Relaxed structures: Y2AgSn

The amount of Pt in Y2AgSn was varied, by putting it in place of one Ag atom in cells of 32 and 16 atoms. In each cell the atoms and the lattice relaxed.

Y2AgSn (P4/mmm), relaxed in rMS-RPBEl (VASP):
{"group": "P4/mmm", "cell": {"a": 5.099, "c": 3.929}, "sites": [["Ag", "1a", 0, 0, 0], ["Sn", "1c", 0.5, 0.5, 0], ["Y", "2e", 0, 0.5, 0.5]]}

Y2AgSn (P4/mmm), relaxed in optB88-vdW (CP2K):
{"group": "P4/mmm", "cell": {"a": 5.059, "c": 4.013}, "sites": [["Ag", "1a", 0, 0, 0], ["Sn", "1c", 0.5, 0.5, 0], ["Y", "2e", 0, 0.5, 0.5]]}

Pt substituting for Ag in Y2AgSn (P4/mmm), 25% Pt, relaxed in r2SCAN (our DFT code):
{"group": "I4mm", "cell": {"a": 10.095, "c": 7.912}, "sites": [["Ag", "2a", 0, 0, 0.5061], ["Ag", "4b", 0, 0.5, 0.006], ["Pt", "2a", 0, 0, 0.9284], ["Sn", "8c", 0.2433, 0.2433, 0.5031], ["Y", "8d", 0, 0.2456, 0.2452], ["Y", "8d", 0, 0.2483, 0.7631]]}

Pt substituting for Ag in Y2AgSn (P4/mmm), 25% Pt, relaxed in PBEsol (our DFT code):
{"group": "I4mm", "cell": {"a": 9.981, "c": 7.784}, "sites": [["Ag", "2a", 0, 0, 0.5146], ["Ag", "4b", 0, 0.5, 0.0055], ["Pt", "2a", 0, 0, 0.9322], ["Sn", "8c", 0.2435, 0.2435, 0.5023], ["Y", "8d", 0, 0.2443, 0.2445], ["Y", "8d", 0, 0.2495, 0.7618]]}

Pt substituting for Ag in Y2AgSn (P4/mmm), 25% Pt, relaxed in r2SCAN+SOC (our DFT code):
{"group": "I4mm", "cell": {"a": 10.087, "c": 7.913}, "sites": [["Ag", "2a", 0, 0, 0.507], ["Ag", "4b", 0, 0.5, 0.0059], ["Pt", "2a", 0, 0, 0.9309], ["Sn", "8c", 0.2425, 0.2425, 0.5028], ["Y", "8d", 0, 0.2453, 0.2442], ["Y", "8d", 0, 0.2481, 0.7637]]}

Pt substituting for Ag in Y2AgSn (P4/mmm), 25% Pt, relaxed in rMS-RPBEl (VASP):
{"group": "I4mm", "cell": {"a": 10.149, "c": 7.852}, "sites": [["Ag", "2a", 0, 0, 0.511], ["Ag", "4b", 0, 0.5, 0.0053], ["Pt", "2a", 0, 0, 0.9388], ["Sn", "8c", 0.243, 0.243, 0.5019], ["Y", "8d", 0, 0.2454, 0.2437], ["Y", "8d", 0, 0.2476, 0.7624]]}

Pt substituting for Ag in Y2AgSn (P4/mmm), 25% Pt, relaxed in HSE06 (our DFT code):
{"group": "I4mm", "cell": {"a": 10.048, "c": 8.012}, "sites": [["Ag", "2a", 0, 0, 0.5047], ["Ag", "4b", 0, 0.5, 0.0057], ["Pt", "2a", 0, 0, 0.9298], ["Sn", "8c", 0.2427, 0.2427, 0.503], ["Y", "8d", 0, 0.2457, 0.2446], ["Y", "8d", 0, 0.2477, 0.764]]}

Pt substituting for Ag in Y2AgSn (P4/mmm), 25% Pt, relaxed in HISS (our DFT code):
{"group": "I4mm", "cell": {"a": 10.031, "c": 8.032}, "sites": [["Ag", "2a", 0, 0, 0.5057], ["Ag", "4b", 0, 0.5, 0.0056], ["Pt", "2a", 0, 0, 0.9327], ["Sn", "8c", 0.2417, 0.2417, 0.5027], ["Y", "8d", 0, 0.2452, 0.2432], ["Y", "8d", 0, 0.2478, 0.7648]]}

Pt substituting for Ag in Y2AgSn (P4/mmm), 25% Pt, relaxed in optB88-vdW (CP2K):
{"group": "I4mm", "cell": {"a": 10.14, "c": 7.953}, "sites": [["Ag", "2a", 0, 0, 0.5036], ["Ag", "4b", 0, 0.5, 0.0057], ["Pt", "2a", 0, 0, 0.9302], ["Sn", "8c", 0.2432, 0.2432, 0.5036], ["Y", "8d", 0, 0.2448, 0.245], ["Y", "8d", 0, 0.2483, 0.7632]]}
